Relaxed structures: Au2CuSn3

Films of Au2CuSn3 with (11-20) faces were cut to different thicknesses. Each has the bulk's composition, and bare surfaces. Indices refer to the conventional cell of the ordered crystal (P6322). On the hexagonal axes of the simpler crystal in which Cu and Au aren't told apart, (11-20) is of the type {10-10}. The in-plane lattice was held at the bulk's, and all atoms relaxed.

Au2CuSn3 (P6322), relaxed in PBEsol:
{"group": "P6_322", "cell": {"a": 7.406, "c": 5.358}, "sites": [["Au", "2b", 0, 0, 0.25], ["Au", "2d", "1/3", "2/3", 0.75], ["Cu", "2c", "1/3", "2/3", 0.25], ["Sn", "6g", 0, 0.3415, 0]]}

Au2CuSn3 (P6322), relaxed in r2SCAN+D3(BJ):
{"group": "P6_322", "cell": {"a": 7.397, "c": 5.372}, "sites": [["Au", "2b", 0, 0, 0.25], ["Au", "2d", "1/3", "2/3", 0.75], ["Cu", "2c", "1/3", "2/3", 0.25], ["Sn", "6g", 0, 0.3419, 0]]}

The (11-20) surface of Au2CuSn3 (P6322), 3.7 Å film, relaxed in r2SCAN:
12
Lattice="12.899 0 0 0 5.3987 0 0 0 15.5316" pbc="T T F"
Sn 8.665 3.036 6.45
Sn 4.316 2.545 6.865
Sn 12.81 2.655 6.951
Cu 2.085 1.35 7.766
Au 6.921 1.35 7.766
Au 10.391 1.35 7.766
Au 2.191 4.049 7.766
Au 6.396 4.049 7.766
Cu 10.728 4.049 7.766
Sn 12.81 0.045 8.581
Sn 4.316 0.154 8.667
Sn 8.665 5.062 9.082

The (11-20) surface of Au2CuSn3 (P6322), 3.7 Å film, relaxed in PBEsol:
12
Lattice="12.8286 0 0 0 5.3586 0 0 0 15.5316" pbc="T T F"
Sn 8.62 3.004 6.449
Sn 4.294 2.54 6.872
Sn 12.738 2.632 6.948
Cu 2.081 1.34 7.766
Au 6.862 1.34 7.766
Au 10.34 1.34 7.766
Au 2.164 4.019 7.766
Au 6.383 4.019 7.766
Cu 10.668 4.019 7.766
Sn 12.738 0.047 8.584
Sn 4.294 0.139 8.66
Sn 8.62 5.034 9.082

The (11-20) surface of Au2CuSn3 (P6322), 3.7 Å film, relaxed in r2SCAN+D3(BJ):
12
Lattice="12.8115 0 0 0 5.3735 0 0 0 15.5316" pbc="T T F"
Sn 8.606 3.051 6.419
Sn 4.294 2.519 6.847
Sn 12.715 2.635 6.94
Cu 2.069 1.343 7.766
Au 6.912 1.343 7.766
Au 10.28 1.343 7.766
Au 2.183 4.03 7.766
Au 6.35 4.03 7.766
Cu 10.656 4.03 7.766
Sn 12.715 0.052 8.591
Sn 4.294 0.168 8.685
Sn 8.606 5.009 9.113

The (11-20) surface of Au2CuSn3 (P6322), 7.4 Å film, relaxed in r2SCAN:
24
Lattice="12.899 0 0 0 5.3987 0 0 0 19.2348" pbc="T T F"
Sn 4.218 2.53 6.729
Sn 8.68 2.868 6.729
Sn 0.001 2.7 6.847
Au 6.567 1.352 7.746
Au 6.331 4.045 7.747
Au 10.711 1.322 7.78
Au 2.189 4.077 7.783
Cu 2.101 1.398 7.955
Cu 10.798 4 7.952
Sn 0 0 8.82
Sn 4.263 0.088 8.866
Sn 8.637 5.311 8.863
Sn 10.712 2.611 10.369
Sn 6.449 2.7 10.415
Sn 2.187 2.787 10.372
Cu 8.551 1.301 11.28
Cu 4.348 4.098 11.283
Au 0.117 1.347 11.489
Au 4.262 1.377 11.455
Au 8.638 4.021 11.452
Au 12.78 4.053 11.488
Sn 6.45 0 12.388
Sn 10.667 0.169 12.505
Sn 2.231 5.23 12.506

The (11-20) surface of Au2CuSn3 (P6322), 7.4 Å film, relaxed in PBEsol:
24
Lattice="12.8286 0 0 0 5.3586 0 0 0 19.2348" pbc="T T F"
Sn 4.19 2.507 6.748
Sn 8.638 2.851 6.745
Sn 0.001 2.679 6.876
Au 6.525 1.339 7.733
Au 6.303 4.022 7.729
Au 10.654 1.283 7.76
Au 2.174 4.076 7.764
Cu 10.739 3.973 7.947
Cu 2.09 1.386 7.95
Sn -0.001 0 8.884
Sn 4.244 0.081 8.914
Sn 8.586 5.277 8.911
Sn 10.658 2.598 10.321
Sn 2.171 2.761 10.324
Sn 6.413 2.679 10.351
Cu 8.505 1.294 11.284
Cu 4.324 4.065 11.288
Au 0.111 1.341 11.502
Au 4.24 1.396 11.475
Au 8.588 3.962 11.471
Au 12.717 4.016 11.506
Sn 6.415 0.001 12.359
Sn 10.604 0.172 12.487
Sn 2.224 5.187 12.49

The (11-20) surface of Au2CuSn3 (P6322), 7.4 Å film, relaxed in r2SCAN+D3(BJ):
24
Lattice="12.8115 0 0 0 5.3735 0 0 0 19.2348" pbc="T T F"
Sn 4.19 2.498 6.701
Sn 8.621 2.875 6.701
Sn 0 2.687 6.829
Au 6.535 1.347 7.745
Au 6.276 4.027 7.745
Au 10.629 1.305 7.762
Au 2.183 4.069 7.764
Cu 2.086 1.397 7.958
Cu 10.726 3.976 7.957
Sn 0 0 8.83
Sn 4.234 0.098 8.884
Sn 8.577 5.275 8.883
Sn 10.64 2.588 10.35
Sn 6.405 2.687 10.405
Sn 2.172 2.785 10.352
Cu 8.492 1.289 11.277
Cu 4.32 4.084 11.278
Au 0.129 1.34 11.49
Au 4.223 1.382 11.473
Au 8.589 3.991 11.471
Au 12.682 4.034 11.49
Sn 6.406 0 12.405
Sn 10.595 0.189 12.533
Sn 2.216 5.185 12.534

The (11-20) surface of Au2CuSn3 (P6322), 11.1 Å film, relaxed in r2SCAN:
36
Lattice="12.899 0 0 0 5.3987 0 0 0 22.938" pbc="T T F"
Sn 4.249 2.498 6.706
Sn 0 2.699 6.726
Sn 8.65 2.9 6.706
Au 10.715 1.364 7.805
Au 2.184 4.034 7.806
Cu 2.096 1.369 7.925
Au 6.578 1.351 7.873
Au 6.321 4.047 7.873
Cu 10.803 4.03 7.925
Sn 0 0 8.809
Sn 4.222 0.091 8.913
Sn 8.678 5.308 8.914
Sn 10.697 2.633 10.287
Sn 2.201 2.765 10.287
Sn 6.449 2.699 10.4
Au 0.046 1.35 11.469
Au 4.275 1.35 11.469
Cu 8.589 1.35 11.469
Cu 4.309 4.049 11.469
Au 8.623 4.049 11.469
Au 12.853 4.049 11.469
Sn 6.449 0 12.538
Sn 10.697 0.066 12.651
Sn 2.201 5.333 12.651
Sn 4.222 2.609 14.025
Sn 8.678 2.79 14.024
Sn 0 2.699 14.129
Cu 2.096 1.331 15.013
Cu 10.803 4.068 15.013
Au 6.578 1.348 15.065
Au 10.715 1.335 15.133
Au 2.184 4.064 15.132
Au 6.321 4.051 15.065
Sn 0 0 16.212
Sn 4.249 0.201 16.232
Sn 8.65 5.198 16.232

The (11-20) surface of Au2CuSn3 (P6322), 11.1 Å film, relaxed in PBEsol:
36
Lattice="12.8286 0 0 0 5.3586 0 0 0 22.938" pbc="T T F"
Sn 4.219 2.479 6.738
Sn 8.61 2.882 6.735
Sn 0 2.68 6.766
Au 10.661 1.336 7.791
Au 2.167 4.023 7.792
Cu 2.091 1.348 7.928
Au 6.52 1.337 7.856
Au 6.31 4.022 7.857
Cu 10.737 4.011 7.929
Sn 0 0.001 8.864
Sn 4.206 0.054 8.965
Sn 8.623 5.305 8.965
Sn 10.638 2.623 10.264
Sn 2.19 2.736 10.264
Sn 6.414 2.679 10.37
Au 0.034 1.34 11.469
Au 4.259 1.34 11.469
Cu 8.548 1.34 11.469
Cu 4.281 4.019 11.469
Au 8.569 4.019 11.469
Au 12.795 4.019 11.469
Sn 6.414 0 12.568
Sn 10.638 0.057 12.674
Sn 2.19 5.302 12.674
Sn 4.206 2.625 13.973
Sn 8.623 2.733 13.973
Sn 0 2.679 14.074
Cu 2.091 1.331 15.01
Cu 10.737 4.026 15.009
Au 6.52 1.342 15.082
Au 10.661 1.343 15.147
Au 2.167 4.015 15.146
Au 6.31 4.016 15.081
Sn 4.219 0.201 16.2
Sn 8.61 5.156 16.203
Sn 0 5.358 16.172

The (11-20) surface of Au2CuSn3 (P6322), 11.1 Å film, relaxed in r2SCAN+D3(BJ):
36
Lattice="12.8115 0 0 0 5.3735 0 0 0 22.938" pbc="T T F"
Sn 4.219 2.471 6.705
Sn 0 2.687 6.726
Sn 8.592 2.903 6.705
Au 10.641 1.354 7.806
Au 2.17 4.019 7.806
Au 6.533 1.345 7.879
Cu 2.083 1.361 7.938
Au 6.278 4.029 7.879
Cu 10.729 4.012 7.938
Sn 0 0 8.831
Sn 4.193 0.083 8.94
Sn 8.618 5.291 8.94
Sn 10.624 2.615 10.282
Sn 2.188 2.759 10.282
Sn 6.406 2.687 10.394
Au 0.052 1.343 11.469
Au 4.246 1.343 11.469
Cu 8.53 1.343 11.469
Cu 4.281 4.03 11.469
Au 8.566 4.03 11.469
Au 12.76 4.03 11.469
Sn 6.406 0 12.544
Sn 10.624 0.072 12.656
Sn 2.188 5.301 12.656
Sn 4.193 2.604 13.998
Sn 8.618 2.769 13.998
Sn 0 2.687 14.107
Cu 2.083 1.325 15
Cu 10.729 4.048 15
Au 6.533 1.342 15.059
Au 10.641 1.332 15.132
Au 2.17 4.041 15.132
Au 6.278 4.031 15.059
Sn 0 0 16.212
Sn 4.219 0.216 16.233
Sn 8.592 5.158 16.233
